Relaxed structures: SiGe

Hydrostatic pressure was applied to SiGe. The atoms and the lattice relaxed at each pressure.

SiGe (P3m1), relaxed in LDA (GPAW):
{"group": "P3m1", "cell": {"a": 3.891, "c": 15.954}, "sites": [["Ge", "1a", 0, 0, 0.1494], ["Ge", "1a", 0, 0, 0.551], ["Ge", "1b", "1/3", "2/3", 0.3501], ["Ge", "1b", "1/3", "2/3", 0.7505], ["Ge", "1c", "2/3", "1/3", 0.95], ["Si", "1a", 0, 0, 0.4004], ["Si", "1a", 0, 0, 0], ["Si", "1b", "1/3", "2/3", 0.1996], ["Si", "1b", "1/3", "2/3", 0.6011], ["Si", "1c", "2/3", "1/3", 0.8005]]}

SiGe (P3m1), relaxed in B3LYP (our DFT code):
{"group": "P3m1", "cell": {"a": 3.962, "c": 16.267}, "sites": [["Ge", "1a", 0, 0, 0.1494], ["Ge", "1a", 0, 0, 0.551], ["Ge", "1b", "1/3", "2/3", 0.3501], ["Ge", "1b", "1/3", "2/3", 0.7506], ["Ge", "1c", "2/3", "1/3", 0.95], ["Si", "1a", 0, 0, 0.4005], ["Si", "1a", 0, 0, 0], ["Si", "1b", "1/3", "2/3", 0.1996], ["Si", "1b", "1/3", "2/3", 0.6012], ["Si", "1c", "2/3", "1/3", 0.8005]]}

SiGe (P3m1), at 1.5 GPa, relaxed in HSE06 (our DFT code):
{"group": "P3m1", "cell": {"a": 3.897, "c": 15.978}, "sites": [["Ge", "1a", 0, 0, 0.1494], ["Ge", "1a", 0, 0, 0.5509], ["Ge", "1b", "1/3", "2/3", 0.3501], ["Ge", "1b", "1/3", "2/3", 0.7505], ["Ge", "1c", "2/3", "1/3", 0.95], ["Si", "1a", 0, 0, 0.4005], ["Si", "1a", 0, 0, 0], ["Si", "1b", "1/3", "2/3", 0.1996], ["Si", "1b", "1/3", "2/3", 0.6011], ["Si", "1c", "2/3", "1/3", 0.8005]]}

SiGe (P3m1), at 1.5 GPa, relaxed in PBEsol (our DFT code):
{"group": "P3m1", "cell": {"a": 3.888, "c": 15.939}, "sites": [["Ge", "1a", 0, 0, 0.1494], ["Ge", "1a", 0, 0, 0.5509], ["Ge", "1b", "1/3", "2/3", 0.3501], ["Ge", "1b", "1/3", "2/3", 0.7505], ["Ge", "1c", "2/3", "1/3", 0.95], ["Si", "1a", 0, 0, 0.4005], ["Si", "1a", 0, 0, 0], ["Si", "1b", "1/3", "2/3", 0.1996], ["Si", "1b", "1/3", "2/3", 0.6011], ["Si", "1c", "2/3", "1/3", 0.8005]]}

SiGe (P3m1), at 1.5 GPa, relaxed in r2SCAN (our DFT code):
{"group": "P3m1", "cell": {"a": 3.892, "c": 15.964}, "sites": [["Ge", "1a", 0, 0, 0.1493], ["Ge", "1a", 0, 0, 0.551], ["Ge", "1b", "1/3", "2/3", 0.35], ["Ge", "1b", "1/3", "2/3", 0.7506], ["Ge", "1c", "2/3", "1/3", 0.95], ["Si", "1a", 0, 0, 0.4005], ["Si", "1a", 0, 0, 0.9999], ["Si", "1b", "1/3", "2/3", 0.1996], ["Si", "1b", "1/3", "2/3", 0.6012], ["Si", "1c", "2/3", "1/3", 0.8005]]}

SiGe (P3m1), at 1.5 GPa, relaxed in B3LYP (our DFT code):
{"group": "P3m1", "cell": {"a": 3.937, "c": 16.165}, "sites": [["Ge", "1a", 0, 0, 0.1494], ["Ge", "1a", 0, 0, 0.5509], ["Ge", "1b", "1/3", "2/3", 0.3501], ["Ge", "1b", "1/3", "2/3", 0.7505], ["Ge", "1c", "2/3", "1/3", 0.95], ["Si", "1a", 0, 0, 0.4005], ["Si", "1a", 0, 0, 0], ["Si", "1b", "1/3", "2/3", 0.1996], ["Si", "1b", "1/3", "2/3", 0.6011], ["Si", "1c", "2/3", "1/3", 0.8005]]}

SiGe (P3m1), at 1.5 GPa, relaxed in LDA (CP2K):
{"group": "P3m1", "cell": {"a": 3.847, "c": 15.781}, "sites": [["Ge", "1a", 0, 0, 0.1493], ["Ge", "1a", 0, 0, 0.551], ["Ge", "1b", "1/3", "2/3", 0.35], ["Ge", "1b", "1/3", "2/3", 0.7506], ["Ge", "1c", "2/3", "1/3", 0.95], ["Si", "1a", 0, 0, 0.4005], ["Si", "1a", 0, 0, 0.9999], ["Si", "1b", "1/3", "2/3", 0.1996], ["Si", "1b", "1/3", "2/3", 0.6012], ["Si", "1c", "2/3", "1/3", 0.8005]]}

SiGe (P3m1), at 3 GPa, relaxed in HSE06 (our DFT code):
{"group": "P3m1", "cell": {"a": 3.876, "c": 15.895}, "sites": [["Ge", "1a", 0, 0, 0.1494], ["Ge", "1a", 0, 0, 0.5509], ["Ge", "1b", "1/3", "2/3", 0.3501], ["Ge", "1b", "1/3", "2/3", 0.7505], ["Ge", "1c", "2/3", "1/3", 0.95], ["Si", "1a", 0, 0, 0.4005], ["Si", "1a", 0, 0, 0], ["Si", "1b", "1/3", "2/3", 0.1997], ["Si", "1b", "1/3", "2/3", 0.6011], ["Si", "1c", "2/3", "1/3", 0.8005]]}

SiGe (P3m1), at 3 GPa, relaxed in PBEsol (our DFT code):
{"group": "P3m1", "cell": {"a": 3.866, "c": 15.853}, "sites": [["Ge", "1a", 0, 0, 0.1494], ["Ge", "1a", 0, 0, 0.5509], ["Ge", "1b", "1/3", "2/3", 0.3501], ["Ge", "1b", "1/3", "2/3", 0.7505], ["Ge", "1c", "2/3", "1/3", 0.95], ["Si", "1a", 0, 0, 0.4005], ["Si", "1a", 0, 0, 0], ["Si", "1b", "1/3", "2/3", 0.1997], ["Si", "1b", "1/3", "2/3", 0.6011], ["Si", "1c", "2/3", "1/3", 0.8005]]}

SiGe (P3m1), at 3 GPa, relaxed in r2SCAN (our DFT code):
{"group": "P3m1", "cell": {"a": 3.871, "c": 15.881}, "sites": [["Ge", "1a", 0, 0, 0.1493], ["Ge", "1a", 0, 0, 0.551], ["Ge", "1b", "1/3", "2/3", 0.35], ["Ge", "1b", "1/3", "2/3", 0.7506], ["Ge", "1c", "2/3", "1/3", 0.95], ["Si", "1a", 0, 0, 0.4005], ["Si", "1a", 0, 0, 0], ["Si", "1b", "1/3", "2/3", 0.1996], ["Si", "1b", "1/3", "2/3", 0.6012], ["Si", "1c", "2/3", "1/3", 0.8005]]}

SiGe (P3m1), at 3 GPa, relaxed in B3LYP (our DFT code):
{"group": "P3m1", "cell": {"a": 3.914, "c": 16.071}, "sites": [["Ge", "1a", 0, 0, 0.1494], ["Ge", "1a", 0, 0, 0.5509], ["Ge", "1b", "1/3", "2/3", 0.35], ["Ge", "1b", "1/3", "2/3", 0.7505], ["Ge", "1c", "2/3", "1/3", 0.95], ["Si", "1a", 0, 0, 0.4005], ["Si", "1a", 0, 0, 0], ["Si", "1b", "1/3", "2/3", 0.1996], ["Si", "1b", "1/3", "2/3", 0.6011], ["Si", "1c", "2/3", "1/3", 0.8005]]}

SiGe (P3m1), at 3 GPa, relaxed in LDA (CP2K):
{"group": "P3m1", "cell": {"a": 3.827, "c": 15.701}, "sites": [["Ge", "1a", 0, 0, 0.1493], ["Ge", "1a", 0, 0, 0.551], ["Ge", "1b", "1/3", "2/3", 0.35], ["Ge", "1b", "1/3", "2/3", 0.7506], ["Ge", "1c", "2/3", "1/3", 0.95], ["Si", "1a", 0, 0, 0.4005], ["Si", "1a", 0, 0, 0.9999], ["Si", "1b", "1/3", "2/3", 0.1996], ["Si", "1b", "1/3", "2/3", 0.6012], ["Si", "1c", "2/3", "1/3", 0.8005]]}

SiGe (P3m1), at 4.5 GPa, relaxed in HSE06 (our DFT code):
{"group": "P3m1", "cell": {"a": 3.857, "c": 15.818}, "sites": [["Ge", "1a", 0, 0, 0.1494], ["Ge", "1a", 0, 0, 0.5509], ["Ge", "1b", "1/3", "2/3", 0.3501], ["Ge", "1b", "1/3", "2/3", 0.7505], ["Ge", "1c", "2/3", "1/3", 0.95], ["Si", "1a", 0, 0, 0.4005], ["Si", "1a", 0, 0, 0], ["Si", "1b", "1/3", "2/3", 0.1997], ["Si", "1b", "1/3", "2/3", 0.6011], ["Si", "1c", "2/3", "1/3", 0.8005]]}

SiGe (P3m1), at 4.5 GPa, relaxed in PBEsol (our DFT code):
{"group": "P3m1", "cell": {"a": 3.846, "c": 15.773}, "sites": [["Ge", "1a", 0, 0, 0.1494], ["Ge", "1a", 0, 0, 0.5509], ["Ge", "1b", "1/3", "2/3", 0.3501], ["Ge", "1b", "1/3", "2/3", 0.7505], ["Ge", "1c", "2/3", "1/3", 0.95], ["Si", "1a", 0, 0, 0.4005], ["Si", "1a", 0, 0, 0], ["Si", "1b", "1/3", "2/3", 0.1997], ["Si", "1b", "1/3", "2/3", 0.6011], ["Si", "1c", "2/3", "1/3", 0.8005]]}

SiGe (P3m1), at 4.5 GPa, relaxed in r2SCAN (our DFT code):
{"group": "P3m1", "cell": {"a": 3.852, "c": 15.803}, "sites": [["Ge", "1a", 0, 0, 0.1493], ["Ge", "1a", 0, 0, 0.551], ["Ge", "1b", "1/3", "2/3", 0.35], ["Ge", "1b", "1/3", "2/3", 0.7506], ["Ge", "1c", "2/3", "1/3", 0.95], ["Si", "1a", 0, 0, 0.4005], ["Si", "1a", 0, 0, 0], ["Si", "1b", "1/3", "2/3", 0.1996], ["Si", "1b", "1/3", "2/3", 0.6012], ["Si", "1c", "2/3", "1/3", 0.8005]]}

SiGe (P3m1), at 4.5 GPa, relaxed in B3LYP (our DFT code):
{"group": "P3m1", "cell": {"a": 3.892, "c": 15.984}, "sites": [["Ge", "1a", 0, 0, 0.1494], ["Ge", "1a", 0, 0, 0.5509], ["Ge", "1b", "1/3", "2/3", 0.35], ["Ge", "1b", "1/3", "2/3", 0.7505], ["Ge", "1c", "2/3", "1/3", 0.95], ["Si", "1a", 0, 0, 0.4005], ["Si", "1a", 0, 0, 0], ["Si", "1b", "1/3", "2/3", 0.1997], ["Si", "1b", "1/3", "2/3", 0.6011], ["Si", "1c", "2/3", "1/3", 0.8005]]}

SiGe (P3m1), at 4.5 GPa, relaxed in LDA (CP2K):
{"group": "P3m1", "cell": {"a": 3.808, "c": 15.625}, "sites": [["Ge", "1a", 0, 0, 0.1493], ["Ge", "1a", 0, 0, 0.551], ["Ge", "1b", "1/3", "2/3", 0.35], ["Ge", "1b", "1/3", "2/3", 0.7506], ["Ge", "1c", "2/3", "1/3", 0.95], ["Si", "1a", 0, 0, 0.4005], ["Si", "1a", 0, 0, 0], ["Si", "1b", "1/3", "2/3", 0.1996], ["Si", "1b", "1/3", "2/3", 0.6012], ["Si", "1c", "2/3", "1/3", 0.8005]]}

SiGe (P3m1), at 6 GPa, relaxed in HSE06 (our DFT code):
{"group": "P3m1", "cell": {"a": 3.839, "c": 15.745}, "sites": [["Ge", "1a", 0, 0, 0.1494], ["Ge", "1a", 0, 0, 0.5509], ["Ge", "1b", "1/3", "2/3", 0.3501], ["Ge", "1b", "1/3", "2/3", 0.7505], ["Ge", "1c", "2/3", "1/3", 0.95], ["Si", "1a", 0, 0, 0], ["Si", "1a", 0, 0, 0.4005], ["Si", "1b", "1/3", "2/3", 0.1997], ["Si", "1b", "1/3", "2/3", 0.6011], ["Si", "1c", "2/3", "1/3", 0.8005]]}

SiGe (P3m1), at 6 GPa, relaxed in PBEsol (our DFT code):
{"group": "P3m1", "cell": {"a": 3.828, "c": 15.698}, "sites": [["Ge", "1a", 0, 0, 0.1494], ["Ge", "1a", 0, 0, 0.5509], ["Ge", "1b", "1/3", "2/3", 0.3501], ["Ge", "1b", "1/3", "2/3", 0.7505], ["Ge", "1c", "2/3", "1/3", 0.95], ["Si", "1a", 0, 0, 0], ["Si", "1a", 0, 0, 0.4005], ["Si", "1b", "1/3", "2/3", 0.1997], ["Si", "1b", "1/3", "2/3", 0.6011], ["Si", "1c", "2/3", "1/3", 0.8005]]}

SiGe (P3m1), at 6 GPa, relaxed in r2SCAN (our DFT code):
{"group": "P3m1", "cell": {"a": 3.834, "c": 15.731}, "sites": [["Ge", "1a", 0, 0, 0.1493], ["Ge", "1a", 0, 0, 0.5509], ["Ge", "1b", "1/3", "2/3", 0.35], ["Ge", "1b", "1/3", "2/3", 0.7506], ["Ge", "1c", "2/3", "1/3", 0.95], ["Si", "1a", 0, 0, 0.4006], ["Si", "1a", 0, 0, 0], ["Si", "1b", "1/3", "2/3", 0.1996], ["Si", "1b", "1/3", "2/3", 0.6012], ["Si", "1c", "2/3", "1/3", 0.8005]]}

SiGe (P3m1), at 6 GPa, relaxed in LDA (GPAW):
{"group": "P3m1", "cell": {"a": 3.813, "c": 15.638}, "sites": [["Ge", "1a", 0, 0, 0.1494], ["Ge", "1a", 0, 0, 0.5509], ["Ge", "1b", "1/3", "2/3", 0.35], ["Ge", "1b", "1/3", "2/3", 0.7505], ["Ge", "1c", "2/3", "1/3", 0.95], ["Si", "1a", 0, 0, 0.4005], ["Si", "1a", 0, 0, 0], ["Si", "1b", "1/3", "2/3", 0.1997], ["Si", "1b", "1/3", "2/3", 0.6011], ["Si", "1c", "2/3", "1/3", 0.8005]]}

SiGe (P3m1), at 6 GPa, relaxed in B3LYP (our DFT code):
{"group": "P3m1", "cell": {"a": 3.872, "c": 15.904}, "sites": [["Ge", "1a", 0, 0, 0.1494], ["Ge", "1a", 0, 0, 0.5509], ["Ge", "1b", "1/3", "2/3", 0.35], ["Ge", "1b", "1/3", "2/3", 0.7505], ["Ge", "1c", "2/3", "1/3", 0.95], ["Si", "1a", 0, 0, 0], ["Si", "1a", 0, 0, 0.4005], ["Si", "1b", "1/3", "2/3", 0.1997], ["Si", "1b", "1/3", "2/3", 0.6011], ["Si", "1c", "2/3", "1/3", 0.8006]]}
